Relaxed structures: Pt7Cu5

The amount of Ni in Pt7Cu5 was varied, by putting it in place of one Pt atom (site 4 of 7) in cells of 24 and 12 atoms. In each cell the atoms and the lattice relaxed.

Pt7Cu5 (P4mm), relaxed in PBEsol:
{"group": "P4mm", "cell": {"a": 2.739, "c": 21.644}, "sites": [["Cu", "1a", 0, 0, 0.848], ["Cu", "1b", 0.5, 0.5, 0.0817], ["Cu", "1b", 0.5, 0.5, 0.2451], ["Cu", "1b", 0.5, 0.5, 0.4085], ["Cu", "1b", 0.5, 0.5, 0.9191], ["Pt", "1a", 0, 0, 0.1632], ["Pt", "1a", 0, 0, 0.3269], ["Pt", "1a", 0, 0, 0.4906], ["Pt", "1a", 0, 0, 0.6742], ["Pt", "1a", 0, 0, 0.9998], ["Pt", "1b", 0.5, 0.5, 0.5827], ["Pt", "1b", 0.5, 0.5, 0.7669]]}

Ni substituting for Pt (site 4 of 7) in Pt7Cu5 (P4mm), 7.14% Ni, spin-polarized, relaxed in r2SCAN:
24
Lattice="-2.7478 2.7478 0 -2.7478 -2.7478 0 2.7478 0 21.6015" pbc="T T T"
Cu -1.374 -1.374 1.778
Cu -1.374 1.374 1.778
Pt -2.748 0 3.56
Pt 0 0 3.562
Cu -1.374 -1.374 5.344
Cu -1.374 1.374 5.344
Pt -2.748 0 7.139
Pt 0 0 7.126
Cu -1.374 -1.374 8.897
Cu -1.374 1.374 8.897
Pt -2.748 0 10.567
Ni 0 0 10.658
Pt -1.374 -1.374 12.483
Pt -1.374 1.374 12.483
Pt -2.748 0 14.49
Pt 0 0 14.506
Pt -1.374 -1.374 16.531
Pt -1.374 1.374 16.531
Cu -2.748 0 18.291
Cu 0 0 18.29
Cu -1.374 -1.374 19.836
Cu -1.374 1.374 19.836
Pt -2.748 0 21.589
Pt 0 0 21.591

Ni substituting for Pt (site 4 of 7) in Pt7Cu5 (P4mm), 7.14% Ni, spin-polarized, relaxed in PBEsol:
24
Lattice="-2.732 2.732 0 -2.732 -2.732 0 2.732 0 21.4955" pbc="T T T"
Cu -1.366 -1.366 1.775
Cu -1.366 1.366 1.775
Pt -2.732 0 3.549
Pt 0 0 3.551
Cu -1.366 -1.366 5.326
Cu -1.366 1.366 5.326
Pt -2.732 0 7.113
Pt 0 0 7.097
Cu -1.366 -1.366 8.863
Cu -1.366 1.366 8.863
Pt -2.732 0 10.524
Ni 0 0 10.594
Pt -1.366 -1.366 12.42
Pt -1.366 1.366 12.42
Pt -2.732 0 14.411
Pt 0 0 14.426
Pt -1.366 -1.366 16.431
Pt -1.366 1.366 16.431
Cu -2.732 0 18.192
Cu 0 0 18.191
Cu -1.366 -1.366 19.739
Cu -1.366 1.366 19.739
Pt -2.732 0 21.487
Pt 0 0 21.49

Ni substituting for Pt (site 4 of 7) in Pt7Cu5 (P4mm), 14.3% Ni, spin-polarized, relaxed in r2SCAN:
12
Lattice="2.7499 0 0 0 2.7499 0 0 0 21.2184" pbc="T T T"
Cu 1.375 1.375 1.781
Pt 0 0 3.558
Cu 1.375 1.375 5.336
Pt 0 0 7.123
Cu 1.375 1.375 8.878
Ni 0 0 10.417
Pt 1.375 1.375 12.097
Pt 0 0 14.128
Pt 1.375 1.375 16.16
Cu 0 0 17.915
Cu 1.375 1.375 19.458
Pt 0 0 21.212

Ni substituting for Pt (site 4 of 7) in Pt7Cu5 (P4mm), 14.3% Ni, spin-polarized, relaxed in PBEsol:
12
Lattice="2.7305 0 0 0 2.7305 0 0 0 21.1838" pbc="T T T"
Pt 0 0 -0.002
Cu 1.365 1.365 1.78
Pt 0 0 3.556
Cu 1.365 1.365 5.332
Pt 0 0 7.114
Cu 1.365 1.365 8.868
Ni 0 0 10.399
Pt 1.365 1.365 12.088
Pt 0 0 14.099
Pt 1.365 1.365 16.114
Cu 0 0 17.876
Cu 1.365 1.365 19.427
